Orthorhombic ZrTiMo2Si2 from first principles

ZrTiMo2Si2 was built from HfMoSi (Pnma) by replacing 50% of the Hf by Zr in an ordered pattern, then replacing Hf by Ti.

Method
We optimised the atoms and lattice with plane-wave r2SCAN in our DFT code, keeping the symmetry. For comparison we relaxed it with the hybrid HSE06 (our DFT code), PBEsol (our DFT code) and the machine-learned potential PET-MAD-S 1.6.

Computing times, on virtual CPUs of a shared AMD EPYC server
Method | k-points | One run
r2SCAN (our DFT code) | 5×9×4 | 1.7 min on 1 CPU
PBEsol (our DFT code) | 5×9×4 | 66 s on 1 CPU
MS0 (VASP) | 5×9×4 | not given
r2SCAN+SOC (our DFT code) | 5×9×4 | 2.4 min on 2 CPUs
HSE06 (our DFT code) | 5×9×4 | 1.7 min on 6 CPUs
PET-MAD-S 1.6 | n/a | under 1 s on 1 CPU
One run is the wall time to compute the 12-atom cell from scratch, at fixed geometry with those k-points, plus any analysis of its bands, orbitals and charges, which differs between methods.

HSE06 tends to make a metal's bands too wide and its moments too large, so a GGA is often nearer to measurement. The density of states is a broadened average over interpolated bands, and can be 20% or more from the value at the Fermi level itself.

Structure
Orthorhombic, Pmn21 (No. 31), with a = 3.437 Å, b = 6.873 Å, c = 8.136 Å
Si 2a (0, 0.996, 0.138), 2a (0, 0.512, 0.359)
Mo 2a (0, 0.881, 0.439), 2a (0, 0.386, 0.062)
Zr 2a (0, 0.792, 0.834)
Ti 2a (0, 0.297, 0.668)

Properties
Property | r2SCAN | HSE06 | PBEsol | PET-MAD-S 1.6
Formation energy (eV/atom) | −0.699 | −0.741 | −0.714 | −0.717
Volume per atom (Å³) | 16.02 | 15.81 | 15.71 | 16.07
Bulk modulus (GPa) | 190 | n/a | 194 | 159
Density of states within 0.4 eV of E_F (states/eV per atom) | 0.47 | 0.36 | 0.51 | n/a
Shear modulus (GPa) | 107 | n/a | 105 | 104
Debye temperature from elasticity (K) | 525 | n/a | 520 | 515
Highest phonon at Γ (cm⁻¹) | n/a | n/a | 445 | 412

It has no band gap in r2SCAN, and the states at the Fermi level are mainly Mo d and Ti d. It has none in HSE06 either.

Stability
At 0 K, PBEsol finds no imaginary vibration at the zone centre.